Relaxed structures: SiGe

In SiGe, every Ge atom was replaced by C or Sn. Each began in the structure of SiGe, and the atoms and the lattice relaxed within its symmetry.

SiC (P3m1), unstable to distortion according to a learned potential, relaxed in PBEsol (VASP):
{"group": "P3m1", "cell": {"a": 2.834, "c": 12.348}, "sites": [["C", "1a", 0, 0, 0.4403], ["C", "1b", "1/3", "2/3", 0.6561], ["C", "1b", "1/3", "2/3", 0.7789], ["C", "1c", "2/3", "1/3", 0.4015], ["Si", "1a", 0, 0, 0.0408], ["Si", "1a", 0, 0, 0.5936], ["Si", "1a", 0, 0, 0.8474], ["Si", "1c", "2/3", "1/3", 0.2414]]}

SiSn (P3m1), relaxed in PBEsol (VASP):
{"group": "P3m1", "cell": {"a": 4.203, "c": 13.975}, "sites": [["Si", "1a", 0, 0, 0.092], ["Si", "1a", 0, 0, 0.595], ["Si", "1a", 0, 0, 0.9241], ["Si", "1c", "2/3", "1/3", 0.1357], ["Sn", "1a", 0, 0, 0.4114], ["Sn", "1b", "1/3", "2/3", 0.6586], ["Sn", "1b", "1/3", "2/3", 0.8616], ["Sn", "1c", "2/3", "1/3", 0.3216]]}
